Relaxed structures: Ag2Cu

In Ag2Cu, one Ag atom in 24 (site 3 of 6) was replaced by Zn or Cd. All runs used one cell of 36 atoms, in which the atoms and the lattice relaxed.

Ag2Cu (P3m1), relaxed in r2SCAN:
{"group": "P3m1", "cell": {"a": 2.826, "c": 20.146}, "sites": [["Ag", "1a", 0, 0, 0.6544], ["Ag", "1b", "1/3", "2/3", 0.1068], ["Ag", "1b", "1/3", "2/3", 0.7744], ["Ag", "1c", "2/3", "1/3", 0.2276], ["Ag", "1c", "2/3", "1/3", 0.5342], ["Ag", "1c", "2/3", "1/3", 0.8947], ["Cu", "1a", 0, 0, 0.0008], ["Cu", "1a", 0, 0, 0.3346], ["Cu", "1b", "1/3", "2/3", 0.4272]]}

Ag2Cu (P3m1), relaxed in PBEsol:
{"group": "P3m1", "cell": {"a": 2.799, "c": 19.942}, "sites": [["Ag", "1a", 0, 0, 0.6548], ["Ag", "1b", "1/3", "2/3", 0.1069], ["Ag", "1b", "1/3", "2/3", 0.7742], ["Ag", "1c", "2/3", "1/3", 0.227], ["Ag", "1c", "2/3", "1/3", 0.5351], ["Ag", "1c", "2/3", "1/3", 0.894], ["Cu", "1a", 0, 0, 0.0004], ["Cu", "1a", 0, 0, 0.3342], ["Cu", "1b", "1/3", "2/3", 0.428]]}

Ag2Cu (P3m1), relaxed in r2SCAN+SOC:
{"group": "P3m1", "cell": {"a": 2.825, "c": 20.142}, "sites": [["Ag", "1a", 0, 0, 0.3456], ["Ag", "1b", "1/3", "2/3", 0.2256], ["Ag", "1b", "1/3", "2/3", 0.8932], ["Ag", "1c", "2/3", "1/3", 0.1053], ["Ag", "1c", "2/3", "1/3", 0.4658], ["Ag", "1c", "2/3", "1/3", 0.7724], ["Cu", "1a", 0, 0, 0.6654], ["Cu", "1a", 0, 0, 0.9992], ["Cu", "1b", "1/3", "2/3", 0.5728]]}

Ag2Cu (P3m1), relaxed in HSE06:
{"group": "P3m1", "cell": {"a": 2.858, "c": 20.332}, "sites": [["Ag", "1a", 0, 0, 0.655], ["Ag", "1b", "1/3", "2/3", 0.1067], ["Ag", "1b", "1/3", "2/3", 0.7741], ["Ag", "1c", "2/3", "1/3", 0.2268], ["Ag", "1c", "2/3", "1/3", 0.5356], ["Ag", "1c", "2/3", "1/3", 0.8937], ["Cu", "1a", 0, 0, 0.0003], ["Cu", "1a", 0, 0, 0.334], ["Cu", "1b", "1/3", "2/3", 0.4283]]}

Zn substituting for Ag (site 3 of 6) in Ag2Cu (P3m1), 1 in 24, relaxed in r2SCAN:
{"group": "P3m1", "cell": {"a": 5.635, "c": 20.155}, "sites": [["Ag", "1a", 0, 0, 0.1078], ["Ag", "1b", "1/3", "2/3", 0.654], ["Ag", "1c", "2/3", "1/3", 0.2267], ["Ag", "1c", "2/3", "1/3", 0.5356], ["Ag", "1c", "2/3", "1/3", 0.8963], ["Ag", "3d", 0.0001, 0.5, 0.1058], ["Ag", "3d", 0.166, 0.3319, 0.8926], ["Ag", "3d", 0.1664, 0.3328, 0.5348], ["Ag", "3d", 0.1669, 0.3337, 0.2275], ["Ag", "3d", 0.3319, 0.166, 0.6564], ["Ag", "3d", 0.5001, 0.0002, 0.7745], ["Cu", "1a", 0, 0, 0.4271], ["Cu", "1b", "1/3", "2/3", 0.335], ["Cu", "1b", "1/3", "2/3", 0.9992], ["Cu", "3d", 0.3252, 0.1626, 0.0003], ["Cu", "3d", 0.3349, 0.1674, 0.3347], ["Cu", "3d", 0.5003, 0.0007, 0.4276], ["Zn", "1a", 0, 0, 0.774]]}

Zn substituting for Ag (site 3 of 6) in Ag2Cu (P3m1), 1 in 24, relaxed in PBEsol:
{"group": "P3m1", "cell": {"a": 5.581, "c": 19.956}, "sites": [["Ag", "1a", 0, 0, 0.1074], ["Ag", "1b", "1/3", "2/3", 0.6545], ["Ag", "1c", "2/3", "1/3", 0.2264], ["Ag", "1c", "2/3", "1/3", 0.5363], ["Ag", "1c", "2/3", "1/3", 0.8951], ["Ag", "3d", 0.0001, 0.5, 0.1061], ["Ag", "3d", 0.166, 0.332, 0.8922], ["Ag", "3d", 0.1664, 0.3329, 0.5357], ["Ag", "3d", 0.1668, 0.3336, 0.2269], ["Ag", "3d", 0.3321, 0.166, 0.6565], ["Ag", "3d", 0.5001, 0.0001, 0.7743], ["Cu", "1a", 0, 0, 0.428], ["Cu", "1b", "1/3", "2/3", 0.3345], ["Cu", "1b", "1/3", "2/3", 0.9992], ["Cu", "3d", 0.3283, 0.1641, 0], ["Cu", "3d", 0.3344, 0.1672, 0.3343], ["Cu", "3d", 0.5002, 0.0004, 0.4283], ["Zn", "1a", 0, 0, 0.7739]]}

Zn substituting for Ag (site 3 of 6) in Ag2Cu (P3m1), 1 in 24, relaxed in r2SCAN+SOC:
{"group": "P3m1", "cell": {"a": 5.633, "c": 20.146}, "sites": [["Ag", "1a", 0, 0, 0.1079], ["Ag", "1b", "1/3", "2/3", 0.654], ["Ag", "1c", "2/3", "1/3", 0.2267], ["Ag", "1c", "2/3", "1/3", 0.5356], ["Ag", "1c", "2/3", "1/3", 0.8963], ["Ag", "3d", 0.0001, 0.5, 0.1059], ["Ag", "3d", 0.166, 0.3319, 0.8925], ["Ag", "3d", 0.1664, 0.3328, 0.5348], ["Ag", "3d", 0.1669, 0.3337, 0.2275], ["Ag", "3d", 0.3319, 0.166, 0.6563], ["Ag", "3d", 0.5001, 0.0002, 0.7745], ["Cu", "1a", 0, 0, 0.4272], ["Cu", "1b", "1/3", "2/3", 0.335], ["Cu", "1b", "1/3", "2/3", 0.9992], ["Cu", "3d", 0.3252, 0.1626, 0.0003], ["Cu", "3d", 0.3349, 0.1675, 0.3347], ["Cu", "3d", 0.5003, 0.0006, 0.4277], ["Zn", "1a", 0, 0, 0.774]]}

Zn substituting for Ag (site 3 of 6) in Ag2Cu (P3m1), 1 in 24, relaxed in HSE06:
{"group": "P3m1", "cell": {"a": 5.695, "c": 20.367}, "sites": [["Ag", "1a", 0, 0, 0.1074], ["Ag", "1b", "1/3", "2/3", 0.6547], ["Ag", "1c", "2/3", "1/3", 0.2261], ["Ag", "1c", "2/3", "1/3", 0.5366], ["Ag", "1c", "2/3", "1/3", 0.895], ["Ag", "3d", 0.0001, 0.5, 0.1061], ["Ag", "3d", 0.166, 0.3321, 0.8921], ["Ag", "3d", 0.1664, 0.3329, 0.5361], ["Ag", "3d", 0.1668, 0.3336, 0.2266], ["Ag", "3d", 0.3321, 0.166, 0.6566], ["Ag", "3d", 0.5001, 0.0001, 0.7742], ["Cu", "1a", 0, 0, 0.4282], ["Cu", "1b", "1/3", "2/3", 0.3343], ["Cu", "1b", "1/3", "2/3", 0.9991], ["Cu", "3d", 0.3277, 0.1639, 0.9999], ["Cu", "3d", 0.3343, 0.1672, 0.3341], ["Cu", "3d", 0.5001, 0.0002, 0.4286], ["Zn", "1a", 0, 0, 0.7738]]}

Cd substituting for Ag (site 3 of 6) in Ag2Cu (P3m1), 1 in 24, relaxed in r2SCAN:
{"group": "P3m1", "cell": {"a": 5.658, "c": 20.2}, "sites": [["Ag", "1a", 0, 0, 0.1071], ["Ag", "1b", "1/3", "2/3", 0.6539], ["Ag", "1c", "2/3", "1/3", 0.2278], ["Ag", "1c", "2/3", "1/3", 0.533], ["Ag", "1c", "2/3", "1/3", 0.8951], ["Ag", "3d", 0.0001, 0.5, 0.7744], ["Ag", "3d", 0.1666, 0.3332, 0.2276], ["Ag", "3d", 0.1667, 0.3334, 0.5335], ["Ag", "3d", 0.1671, 0.3341, 0.896], ["Ag", "3d", 0.3343, 0.1672, 0.6532], ["Ag", "3d", 0.5001, 0.0001, 0.1075], ["Cd", "1a", 0, 0, 0.7743], ["Cu", "1a", 0, 0, 0.4267], ["Cu", "1b", "1/3", "2/3", 0.0019], ["Cu", "1b", "1/3", "2/3", 0.3342], ["Cu", "3d", 0.0013, 0.5006, 0.4266], ["Cu", "3d", 0.3331, 0.1665, 0.3345], ["Cu", "3d", 0.3352, 0.1676, 0.0016]]}

Cd substituting for Ag (site 3 of 6) in Ag2Cu (P3m1), 1 in 24, relaxed in PBEsol:
{"group": "P3m1", "cell": {"a": 5.604, "c": 19.994}, "sites": [["Ag", "1a", 0, 0, 0.1073], ["Ag", "1b", "1/3", "2/3", 0.6543], ["Ag", "1c", "2/3", "1/3", 0.2271], ["Ag", "1c", "2/3", "1/3", 0.534], ["Ag", "1c", "2/3", "1/3", 0.8946], ["Ag", "3d", 0, 0.5, 0.7742], ["Ag", "3d", 0.1666, 0.3332, 0.227], ["Ag", "3d", 0.1667, 0.3334, 0.5345], ["Ag", "3d", 0.1671, 0.3342, 0.8952], ["Ag", "3d", 0.3344, 0.1672, 0.6536], ["Ag", "3d", 0.5001, 0.0001, 0.1075], ["Cd", "1a", 0, 0, 0.7741], ["Cu", "1a", 0, 0, 0.4275], ["Cu", "1b", "1/3", "2/3", 0.0015], ["Cu", "1b", "1/3", "2/3", 0.3338], ["Cu", "3d", 0.0011, 0.5006, 0.4274], ["Cu", "3d", 0.3333, 0.1667, 0.334], ["Cu", "3d", 0.334, 0.167, 0.0013]]}

Cd substituting for Ag (site 3 of 6) in Ag2Cu (P3m1), 1 in 24, relaxed in r2SCAN+SOC:
{"group": "P3m1", "cell": {"a": 5.656, "c": 20.193}, "sites": [["Ag", "1a", 0, 0, 0.1072], ["Ag", "1b", "1/3", "2/3", 0.6539], ["Ag", "1c", "2/3", "1/3", 0.2277], ["Ag", "1c", "2/3", "1/3", 0.5331], ["Ag", "1c", "2/3", "1/3", 0.8952], ["Ag", "3d", 0, 0.5, 0.7744], ["Ag", "3d", 0.1666, 0.3332, 0.2276], ["Ag", "3d", 0.1667, 0.3334, 0.5336], ["Ag", "3d", 0.1671, 0.3341, 0.8959], ["Ag", "3d", 0.3343, 0.1672, 0.6532], ["Ag", "3d", 0.5001, 0.0001, 0.1075], ["Cd", "1a", 0, 0, 0.7743], ["Cu", "1a", 0, 0, 0.4267], ["Cu", "1b", "1/3", "2/3", 0.0018], ["Cu", "1b", "1/3", "2/3", 0.3342], ["Cu", "3d", 0.0012, 0.5006, 0.4266], ["Cu", "3d", 0.3332, 0.1666, 0.3344], ["Cu", "3d", 0.3344, 0.1672, 0.0016]]}

Cd substituting for Ag (site 3 of 6) in Ag2Cu (P3m1), 1 in 24, relaxed in HSE06:
{"group": "P3m1", "cell": {"a": 5.719, "c": 20.41}, "sites": [["Ag", "1a", 0, 0, 0.1073], ["Ag", "1b", "1/3", "2/3", 0.6545], ["Ag", "1c", "2/3", "1/3", 0.2269], ["Ag", "1c", "2/3", "1/3", 0.5345], ["Ag", "1c", "2/3", "1/3", 0.8944], ["Ag", "3d", 0, 0.5, 0.7741], ["Ag", "3d", 0.1666, 0.3332, 0.2268], ["Ag", "3d", 0.1667, 0.3334, 0.535], ["Ag", "3d", 0.1671, 0.3342, 0.8949], ["Ag", "3d", 0.3343, 0.1672, 0.6539], ["Ag", "3d", 0.5001, 0.0001, 0.1074], ["Cd", "1a", 0, 0, 0.774], ["Cu", "1a", 0, 0, 0.4278], ["Cu", "1b", "1/3", "2/3", 0.0013], ["Cu", "1b", "1/3", "2/3", 0.3337], ["Cu", "3d", 0.0012, 0.5006, 0.4277], ["Cu", "3d", 0.3331, 0.1666, 0.3339], ["Cu", "3d", 0.3336, 0.1668, 0.0011]]}
